Relaxed structures: Ti2GaC

In Ti2GaC, one Ga atom in 8 was replaced by Fe, Co or As. All runs used one cell of 32 atoms, in which the atoms and the lattice relaxed.

Ti2GaC (P63/mmc), relaxed in PBEsol:
{"group": "P6_3/mmc", "cell": {"a": 3.044, "c": 13.296}, "sites": [["C", "2a", 0, 0, 0], ["Ga", "2d", "1/3", "2/3", 0.75], ["Ti", "4f", "1/3", "2/3", 0.0854]]}

Ti2GaC (P63/mmc), relaxed in HISS:
{"group": "P6_3/mmc", "cell": {"a": 3.038, "c": 13.324}, "sites": [["C", "2a", 0, 0, 0], ["Ga", "2d", "1/3", "2/3", 0.75], ["Ti", "4f", "1/3", "2/3", 0.0847]]}

Fe substituting for Ga in Ti2GaC (P63/mmc), 1 in 8, spin-polarized, relaxed in PBEsol:
{"group": "P-6m2", "cell": {"a": 6.065, "c": 13.28}, "sites": [["C", "2h", "1/3", "2/3", 0.2484], ["C", "6n", 0.3327, 0.1664, 0.2499], ["Fe", "1a", 0, 0, 0], ["Ga", "1f", "2/3", "1/3", 0.5], ["Ga", "3j", 0.5038, 0.0076, 0], ["Ga", "3k", 0.1668, 0.3337, 0.5], ["Ti", "2g", 0, 0, 0.336], ["Ti", "2i", "2/3", "1/3", 0.1637], ["Ti", "6n", 0.0006, 0.5003, 0.335], ["Ti", "6n", 0.1652, 0.3304, 0.1622]]}

Fe substituting for Ga in Ti2GaC (P63/mmc), 1 in 8, spin-polarized, relaxed in r2SCAN:
{"group": "P-6m2", "cell": {"a": 6.119, "c": 13.366}, "sites": [["C", "2h", "1/3", "2/3", 0.2498], ["C", "6n", 0.3332, 0.1666, 0.2503], ["Fe", "1a", 0, 0, 0], ["Ga", "1f", "2/3", "1/3", 0.5], ["Ga", "3j", 0.502, 0.0041, 0], ["Ga", "3k", 0.1668, 0.3336, 0.5], ["Ti", "2g", 0, 0, 0.336], ["Ti", "2i", "2/3", "1/3", 0.1638], ["Ti", "6n", 0.0001, 0.5, 0.3357], ["Ti", "6n", 0.1662, 0.3323, 0.1636]]}

Fe substituting for Ga in Ti2GaC (P63/mmc), 1 in 8, spin-polarized, relaxed in HSE06:
{"group": "P-6m2", "cell": {"a": 6.094, "c": 13.405}, "sites": [["C", "2h", "1/3", "2/3", 0.2505], ["C", "6n", 0.3336, 0.1668, 0.2503], ["Fe", "1a", 0, 0, 0], ["Ga", "1f", "2/3", "1/3", 0.5], ["Ga", "3j", 0.005, 0.5025, 0], ["Ga", "3k", 0.1666, 0.3332, 0.5], ["Ti", "2g", 0, 0, 0.335], ["Ti", "2i", "2/3", "1/3", 0.1653], ["Ti", "6n", 0.1666, 0.3333, 0.1654], ["Ti", "6n", 0.5001, 0.0003, 0.335]]}

Fe substituting for Ga in Ti2GaC (P63/mmc), 1 in 8, spin-polarized, relaxed in HISS:
{"group": "P-6m2", "cell": {"a": 6.071, "c": 13.343}, "sites": [["C", "2h", "1/3", "2/3", 0.2508], ["C", "6n", 0.3337, 0.1669, 0.2503], ["Fe", "1a", 0, 0, 0], ["Ga", "1f", "2/3", "1/3", 0.5], ["Ga", "3j", 0.0065, 0.5032, 0], ["Ga", "3k", 0.1669, 0.3339, 0.5], ["Ti", "2g", 0, 0, 0.3352], ["Ti", "2i", "2/3", "1/3", 0.1652], ["Ti", "6n", 0.1669, 0.3338, 0.1655], ["Ti", "6n", 0.5001, 0.0003, 0.3354]]}

Co substituting for Ga in Ti2GaC (P63/mmc), 1 in 8, spin-polarized, relaxed in PBEsol:
{"group": "P-6m2", "cell": {"a": 6.064, "c": 13.226}, "sites": [["C", "2h", "1/3", "2/3", 0.2466], ["C", "6n", 0.3321, 0.1661, 0.249], ["Co", "1a", 0, 0, 0], ["Ga", "1f", "2/3", "1/3", 0.5], ["Ga", "3j", 0.5068, 0.0135, 0], ["Ga", "3k", 0.1672, 0.3345, 0.5], ["Ti", "2g", 0, 0, 0.3355], ["Ti", "2i", "2/3", "1/3", 0.1637], ["Ti", "6n", 0.0011, 0.5006, 0.3342], ["Ti", "6n", 0.1645, 0.3289, 0.1598]]}

Co substituting for Ga in Ti2GaC (P63/mmc), 1 in 8, spin-polarized, relaxed in r2SCAN (doubtful):
{"group": "P-6m2", "cell": {"a": 6.119, "c": 13.329}, "sites": [["C", "2h", "1/3", "2/3", 0.2485], ["C", "6n", 0.3326, 0.1663, 0.2498], ["Co", "1a", 0, 0, 0], ["Ga", "1f", "2/3", "1/3", 0.5], ["Ga", "3j", 0.5067, 0.0133, 0], ["Ga", "3k", 0.1673, 0.3346, 0.5], ["Ti", "2g", 0, 0, 0.3358], ["Ti", "2i", "2/3", "1/3", 0.1642], ["Ti", "6n", 0.0004, 0.5002, 0.3352], ["Ti", "6n", 0.1658, 0.3315, 0.1621]]}

Co substituting for Ga in Ti2GaC (P63/mmc), 1 in 8, spin-polarized, relaxed in HSE06 (doubtful):
{"group": "P-6m2", "cell": {"a": 6.087, "c": 13.425}, "sites": [["C", "2h", "1/3", "2/3", 0.2497], ["C", "6n", 0.3334, 0.1667, 0.2507], ["Co", "1a", 0, 0, 0], ["Ga", "1f", "2/3", "1/3", 0.5], ["Ga", "3j", 0.0011, 0.5006, 0], ["Ga", "3k", 0.167, 0.334, 0.5], ["Ti", "2g", 0, 0, 0.3355], ["Ti", "2i", "2/3", "1/3", 0.1657], ["Ti", "6n", 0.0002, 0.5001, 0.3348], ["Ti", "6n", 0.1654, 0.3307, 0.1652]]}

Co substituting for Ga in Ti2GaC (P63/mmc), 1 in 8, spin-polarized, relaxed in HISS (doubtful):
{"group": "P-6m2", "cell": {"a": 6.063, "c": 13.374}, "sites": [["C", "2h", "1/3", "2/3", 0.25], ["C", "6n", 0.3335, 0.1668, 0.2509], ["Co", "1a", 0, 0, 0], ["Ga", "1f", "2/3", "1/3", 0.5], ["Ga", "3j", 0.0034, 0.5017, 0], ["Ga", "3k", 0.1671, 0.3342, 0.5], ["Ti", "2g", 0, 0, 0.3359], ["Ti", "2i", "2/3", "1/3", 0.1657], ["Ti", "6n", 0, 0.5, 0.3353], ["Ti", "6n", 0.1654, 0.3308, 0.1656]]}

As substituting for Ga in Ti2GaC (P63/mmc), 1 in 8, relaxed in PBEsol:
{"group": "P-6m2", "cell": {"a": 6.1, "c": 13.17}, "sites": [["As", "1a", 0, 0, 0], ["C", "2h", "1/3", "2/3", 0.2478], ["C", "6n", 0.3323, 0.1661, 0.2488], ["Ga", "1f", "2/3", "1/3", 0.5], ["Ga", "3j", 0.5049, 0.0098, 0], ["Ga", "3k", 0.1667, 0.3333, 0.5], ["Ti", "2g", 0, 0, 0.3345], ["Ti", "2i", "2/3", "1/3", 0.1642], ["Ti", "6n", 0.0008, 0.5004, 0.3345], ["Ti", "6n", 0.1668, 0.3335, 0.1616]]}

As substituting for Ga in Ti2GaC (P63/mmc), 1 in 8, relaxed in r2SCAN:
{"group": "P-6m2", "cell": {"a": 6.149, "c": 13.232}, "sites": [["As", "1a", 0, 0, 0], ["C", "2h", "1/3", "2/3", 0.2479], ["C", "6n", 0.3321, 0.1661, 0.2488], ["Ga", "1f", "2/3", "1/3", 0.5], ["Ga", "3j", 0.5062, 0.0124, 0], ["Ga", "3k", 0.1668, 0.3336, 0.5], ["Ti", "2g", 0, 0, 0.3346], ["Ti", "2i", "2/3", "1/3", 0.1643], ["Ti", "6n", 0.0007, 0.5004, 0.3347], ["Ti", "6n", 0.1671, 0.3341, 0.1615]]}

As substituting for Ga in Ti2GaC (P63/mmc), 1 in 8, relaxed in HSE06:
{"group": "P-6m2", "cell": {"a": 6.115, "c": 13.244}, "sites": [["As", "1a", 0, 0, 0], ["C", "2h", "1/3", "2/3", 0.2479], ["C", "6n", 0.3322, 0.1661, 0.2487], ["Ga", "1f", "2/3", "1/3", 0.5], ["Ga", "3j", 0.5057, 0.0114, 0], ["Ga", "3k", 0.1668, 0.3336, 0.5], ["Ti", "2g", 0, 0, 0.3336], ["Ti", "2i", "2/3", "1/3", 0.1647], ["Ti", "6n", 0.0007, 0.5003, 0.3337], ["Ti", "6n", 0.1671, 0.3341, 0.1622]]}

As substituting for Ga in Ti2GaC (P63/mmc), 1 in 8, relaxed in HISS:
{"group": "P-6m2", "cell": {"a": 6.089, "c": 13.18}, "sites": [["As", "1a", 0, 0, 0], ["C", "2h", "1/3", "2/3", 0.2481], ["C", "6n", 0.3321, 0.1661, 0.2487], ["Ga", "1f", "2/3", "1/3", 0.5], ["Ga", "3j", 0.5064, 0.0127, 0], ["Ga", "3k", 0.1669, 0.3337, 0.5], ["Ti", "2g", 0, 0, 0.3338], ["Ti", "2i", "2/3", "1/3", 0.1645], ["Ti", "6n", 0.0006, 0.5003, 0.334], ["Ti", "6n", 0.1672, 0.3345, 0.162]]}
